Relaxed structures: PdTe

Films of PdTe with (11-20) faces were cut to different thicknesses. Each has the bulk's composition, and bare surfaces. The in-plane lattice was held at the bulk's, and all atoms relaxed.

PdTe (P63/mmc), relaxed in PBE (VASP):
{"group": "P6_3/mmc", "cell": {"a": 4.214, "c": 5.732}, "sites": [["Pd", "2a", 0, 0, 0], ["Te", "2c", "1/3", "2/3", 0.25]]}

The (11-20) surface of PdTe (P63/mmc), 4.2 Å film, relaxed in PBE (VASP):
8
Lattice="5.7316 0 0 0 7.2983 0 0 0 15.1068" pbc="T T F"
Te 4.299 1.825 6.271
Te 1.433 5.473 6.271
Pd 0 0 7.552
Pd 2.866 0 7.552
Pd 0 3.649 7.554
Pd 2.866 3.649 7.554
Te 1.433 1.824 8.836
Te 4.299 5.474 8.836

The (11-20) surface of PdTe (P63/mmc), 6.3 Å film, relaxed in PBE (VASP):
12
Lattice="5.7316 0 0 0 7.2983 0 0 0 17.2137" pbc="T T F"
Te 4.299 1.349 6.558
Te 1.433 5.949 6.558
Pd 0 3.649 6.782
Pd 2.866 3.649 6.782
Pd 0 0 8.607
Pd 2.866 0 8.607
Te 1.433 2.301 8.607
Te 4.299 4.997 8.607
Pd 0 3.649 10.432
Pd 2.866 3.649 10.432
Te 4.299 1.349 10.655
Te 1.433 5.949 10.655

The (11-20) surface of PdTe (P63/mmc), 8.4 Å film, relaxed in PBE (VASP):
16
Lattice="5.7316 0 0 0 7.2983 0 0 0 19.3205" pbc="T T F"
Te 4.299 1.412 6.482
Te 1.433 5.887 6.482
Pd 0 3.649 6.907
Pd 2.866 3.649 6.907
Pd 0 0 8.472
Pd 2.866 0 8.472
Te 1.433 2.36 8.791
Te 4.299 4.939 8.791
Te 4.299 1.29 10.53
Te 1.433 6.009 10.53
Pd 0 3.649 10.848
Pd 2.866 3.649 10.848
Pd 0 0 12.414
Pd 2.866 0 12.414
Te 1.433 2.238 12.838
Te 4.299 5.061 12.838

The (11-20) surface of PdTe (P63/mmc), 10.5 Å film, relaxed in PBE (VASP):
20
Lattice="5.7316 0 0 0 7.2983 0 0 0 21.4273" pbc="T T F"
Te 4.299 1.397 6.527
Te 1.433 5.901 6.527
Pd 0 3.649 6.798
Pd 2.866 3.649 6.798
Pd 0 0 8.534
Pd 2.866 0 8.534
Te 1.433 2.341 8.658
Te 4.299 4.958 8.658
Te 4.299 1.232 10.714
Pd 0 3.649 10.714
Pd 2.866 3.649 10.714
Te 1.433 6.067 10.714
Te 1.433 2.341 12.77
Te 4.299 4.958 12.77
Pd 0 0 12.893
Pd 2.866 0 12.893
Pd 0 3.649 14.629
Pd 2.866 3.649 14.629
Te 4.299 1.397 14.901
Te 1.433 5.901 14.901
